Relaxed structures: Ca2Pt3NiGe4

One point defect at a time was put into Ca2Pt3NiGe4: Ge vacancy (site 2 of 3); Pt vacancy (4-fold site); Ni-on-Pt antisite (5-fold site). The perfect cell has 30 atoms. Its lattice was held, and the atoms relaxed.

Ca2Pt3NiGe4 (P-4m2), relaxed in r2SCAN:
{"group": "P-4m2", "cell": {"a": 4.27, "c": 10.032}, "sites": [["Ca", "2g", 0, 0.5, 0.752], ["Ge", "1c", 0.5, 0.5, 0.5], ["Ge", "1d", 0, 0, 0.5], ["Ge", "2g", 0, 0.5, 0.1231], ["Ni", "1a", 0, 0, 0], ["Pt", "1b", 0.5, 0.5, 0], ["Pt", "2g", 0, 0.5, 0.3692]]}

Ca2Pt3NiGe4 (P-4m2), relaxed in PBEsol:
{"group": "P-4m2", "cell": {"a": 4.23, "c": 10.073}, "sites": [["Ca", "2g", 0, 0.5, 0.7529], ["Ge", "1c", 0.5, 0.5, 0.5], ["Ge", "1d", 0, 0, 0.5], ["Ge", "2g", 0, 0.5, 0.1239], ["Ni", "1a", 0, 0, 0], ["Pt", "1b", 0.5, 0.5, 0], ["Pt", "2g", 0, 0.5, 0.3675]]}

Ca2Pt3NiGe4 (P-4m2), relaxed in r2SCAN+rVV10:
{"group": "P-4m2", "cell": {"a": 4.246, "c": 10.027}, "sites": [["Ca", "2g", 0, 0.5, 0.752], ["Ge", "1c", 0.5, 0.5, 0.5], ["Ge", "1d", 0, 0, 0.5], ["Ge", "2g", 0, 0.5, 0.1237], ["Ni", "1a", 0, 0, 0], ["Pt", "1b", 0.5, 0.5, 0], ["Pt", "2g", 0, 0.5, 0.3687]]}

A neutral Ge vacancy (site 2 of 3) in Ca2Pt3NiGe4 (P-4m2), 30-atom cell, relaxed in r2SCAN:
{"group": "C222", "cell": {"a": 6.038, "b": 18.114, "c": 10.032}, "sites": [["Ca", "4k", 0.25, 0.25, 0.7541], ["Ca", "8l", 0.2483, 0.0818, 0.2537], ["Ge", "2c", 0, 0.5, 0.5], ["Ge", "4h", 0, 0.1614, 0.5], ["Ge", "4h", 0, 0.3308, 0.5], ["Ge", "4k", 0.25, 0.25, 0.1208], ["Ge", "8l", 0.2445, 0.0812, 0.8748], ["Ni", "2a", 0, 0, 0], ["Ni", "4g", 0, 0.3381, 0], ["Pt", "2b", 0, 0.5, 0], ["Pt", "4g", 0, 0.1662, 0], ["Pt", "4k", 0.25, 0.25, 0.3686], ["Pt", "8l", 0.2432, 0.4156, 0.6308]]}

A neutral Ge vacancy (site 2 of 3) in Ca2Pt3NiGe4 (P-4m2), 30-atom cell, relaxed in PBEsol:
{"group": "C222", "cell": {"a": 5.982, "b": 17.946, "c": 10.073}, "sites": [["Ca", "4k", 0.25, 0.25, 0.7529], ["Ca", "8l", 0.2496, 0.0821, 0.2513], ["Ge", "2c", 0, 0.5, 0.5], ["Ge", "4h", 0, 0.1609, 0.5], ["Ge", "4h", 0, 0.3327, 0.5], ["Ge", "4k", 0.25, 0.25, 0.1242], ["Ge", "8l", 0.2449, 0.0819, 0.8748], ["Ni", "2a", 0, 0, 0], ["Ni", "4g", 0, 0.3363, 0], ["Pt", "2b", 0, 0.5, 0], ["Pt", "4g", 0, 0.1671, 0], ["Pt", "4k", 0.25, 0.25, 0.3697], ["Pt", "8l", 0.2463, 0.4171, 0.6325]]}

A neutral Ge vacancy (site 2 of 3) in Ca2Pt3NiGe4 (P-4m2), 30-atom cell, relaxed in r2SCAN+rVV10:
{"group": "C222", "cell": {"a": 6.005, "b": 18.016, "c": 10.027}, "sites": [["Ca", "4k", 0.25, 0.25, 0.7534], ["Ca", "8l", 0.2491, 0.082, 0.2533], ["Ge", "2c", 0, 0.5, 0.5], ["Ge", "4h", 0, 0.1615, 0.5], ["Ge", "4h", 0, 0.3316, 0.5], ["Ge", "4k", 0.25, 0.25, 0.1221], ["Ge", "8l", 0.2449, 0.0813, 0.8741], ["Ni", "2a", 0, 0, 0], ["Ni", "4g", 0, 0.3374, 0], ["Pt", "2b", 0, 0.5, 0], ["Pt", "4g", 0, 0.1662, 0], ["Pt", "4k", 0.25, 0.25, 0.3688], ["Pt", "8l", 0.2455, 0.4163, 0.6308]]}

A neutral Pt vacancy (4-fold site) in Ca2Pt3NiGe4 (P-4m2), 30-atom cell, relaxed in r2SCAN:
{"group": "C222", "cell": {"a": 6.038, "b": 18.114, "c": 10.032}, "sites": [["Ca", "4k", 0.25, 0.25, 0.7477], ["Ca", "8l", 0.2487, 0.0837, 0.2398], ["Ge", "2c", 0, 0.5, 0.5], ["Ge", "2d", 0, 0, 0.5], ["Ge", "4h", 0, 0.1615, 0.5], ["Ge", "4h", 0, 0.3379, 0.5], ["Ge", "4k", 0.25, 0.25, 0.1295], ["Ge", "8l", 0.2324, 0.4192, 0.895], ["Ni", "2a", 0, 0, 0], ["Ni", "4g", 0, 0.3274, 0], ["Pt", "4g", 0, 0.1679, 0], ["Pt", "4k", 0.25, 0.25, 0.3785], ["Pt", "8l", 0.2491, 0.4197, 0.642]]}

A neutral Pt vacancy (4-fold site) in Ca2Pt3NiGe4 (P-4m2), 30-atom cell, relaxed in PBEsol:
{"group": "C222", "cell": {"a": 5.982, "b": 17.946, "c": 10.073}, "sites": [["Ca", "4k", 0.25, 0.25, 0.7504], ["Ca", "8l", 0.2463, 0.0839, 0.2402], ["Ge", "2c", 0, 0.5, 0.5], ["Ge", "2d", 0, 0, 0.5], ["Ge", "4h", 0, 0.1619, 0.5], ["Ge", "4h", 0, 0.3376, 0.5], ["Ge", "4k", 0.25, 0.25, 0.1287], ["Ge", "8l", 0.2245, 0.4212, 0.8962], ["Ni", "2a", 0, 0, 0], ["Ni", "4g", 0, 0.3261, 0], ["Pt", "4g", 0, 0.1654, 0], ["Pt", "4k", 0.25, 0.25, 0.3752], ["Pt", "8l", 0.249, 0.4196, 0.6443]]}

A neutral Pt vacancy (4-fold site) in Ca2Pt3NiGe4 (P-4m2), 30-atom cell, relaxed in r2SCAN+rVV10:
{"group": "C222", "cell": {"a": 6.005, "b": 18.016, "c": 10.027}, "sites": [["Ca", "4k", 0.25, 0.25, 0.748], ["Ca", "8l", 0.248, 0.0838, 0.2399], ["Ge", "2c", 0, 0.5, 0.5], ["Ge", "2d", 0, 0, 0.5], ["Ge", "4h", 0, 0.1613, 0.5], ["Ge", "4h", 0, 0.3381, 0.5], ["Ge", "4k", 0.25, 0.25, 0.1299], ["Ge", "8l", 0.2299, 0.4197, 0.8953], ["Ni", "2a", 0, 0, 0], ["Ni", "4g", 0, 0.3269, 0], ["Pt", "4g", 0, 0.1673, 0], ["Pt", "4k", 0.25, 0.25, 0.3781], ["Pt", "8l", 0.2491, 0.4198, 0.643]]}

A neutral Ni-on-Pt antisite (5-fold site) in Ca2Pt3NiGe4 (P-4m2), 30-atom cell, relaxed in r2SCAN:
30
Lattice="4.2696 4.2696 0 -8.5392 4.2696 0 0 0 10.0323" pbc="T T T"
Ge -6.396 4.274 1.234
Ge -2.143 4.265 1.234
Ge 2.135 4.27 1.23
Ca 0 2.135 2.464
Ca -4.287 6.423 2.521
Ca 0.018 6.385 2.521
Pt -6.425 4.289 3.715
Pt -2.114 4.25 3.715
Pt 2.135 4.27 3.723
Ge -4.27 4.27 5.008
Ge -2.135 6.404 5.009
Ge -0.006 0.107 5.095
Ge -2.027 2.129 5.094
Ge 2.027 2.14 5.094
Ge 0.006 4.162 5.095
Ni 0 2.135 6.319
Pt -4.292 6.426 6.289
Pt 0.023 6.382 6.289
Ca -6.398 4.26 7.53
Ca -2.141 4.279 7.53
Ca 2.135 4.27 7.542
Ge 0 2.135 8.671
Ge -4.255 2.131 8.785
Ge -4.284 6.408 8.785
Ni 0.01 0.022 10.011
Pt -2.094 2.132 10.011
Pt 2.094 2.138 10.011
Ni -0.01 4.248 10.011
Ni -4.27 4.27 10.021
Pt -2.135 6.404 10.026

A neutral Ni-on-Pt antisite (5-fold site) in Ca2Pt3NiGe4 (P-4m2), 30-atom cell, relaxed in PBEsol:
30
Lattice="4.2299 4.2299 0 -8.4598 4.2299 0 0 0 10.0732" pbc="T T T"
Ge -6.342 4.24 1.243
Ge -2.118 4.22 1.243
Ge 2.115 4.23 1.251
Ca 0 2.115 2.477
Ca 0.016 6.328 2.516
Ca -4.246 6.362 2.516
Pt -6.363 4.248 3.711
Pt -2.097 4.212 3.711
Pt 2.115 4.23 3.729
Ge -4.23 4.23 5.029
Ge -2.115 6.345 5.029
Ge -0.003 0.094 5.114
Ge -2.02 2.112 5.114
Ge 2.02 2.118 5.114
Ge 0.003 4.136 5.114
Ni 0 2.115 6.344
Pt 0.017 6.328 6.344
Pt -4.247 6.362 6.344
Ca -6.34 4.223 7.572
Ca -2.119 4.237 7.572
Ca 2.115 4.23 7.571
Ge 0 2.115 8.683
Ge -4.212 2.107 8.822
Ge -4.247 6.353 8.822
Pt -2.066 2.106 10.049
Pt 2.066 2.124 10.049
Ni 0.002 0.032 10.05
Ni -4.23 4.23 10.065
Ni -0.002 4.198 10.05
Pt -2.115 6.345 10.071

A neutral Ni-on-Pt antisite (5-fold site) in Ca2Pt3NiGe4 (P-4m2), 30-atom cell, relaxed in r2SCAN+rVV10:
30
Lattice="4.2464 4.2464 0 -8.4929 4.2464 0 0 0 10.0265" pbc="T T T"
Ge -2.131 4.242 1.239
Ge 2.123 4.246 1.237
Ge -6.361 4.251 1.239
Ca 0 2.123 2.463
Ca -4.263 6.388 2.519
Ca 0.017 6.352 2.519
Pt -2.102 4.226 3.708
Pt 2.123 4.246 3.718
Pt -6.391 4.267 3.708
Ge -4.246 4.246 5.004
Ge -2.123 6.37 5.005
Ge -0.006 0.107 5.093
Ge -2.015 2.118 5.092
Ge 2.015 2.128 5.092
Ge 0.006 4.139 5.093
Ni 0 2.123 6.322
Pt 0.022 6.348 6.29
Pt -4.269 6.391 6.29
Ca -6.363 4.237 7.525
Ca 2.123 4.246 7.537
Ca -2.129 4.256 7.525
Ge 0 2.123 8.66
Ge -4.233 2.12 8.772
Ge -4.26 6.373 8.772
Ni 0.009 0.021 10.005
Pt -2.084 2.119 10.005
Pt 2.084 2.127 10.005
Ni -4.246 4.246 10.015
Ni -0.009 4.226 10.005
Pt -2.123 6.37 10.02
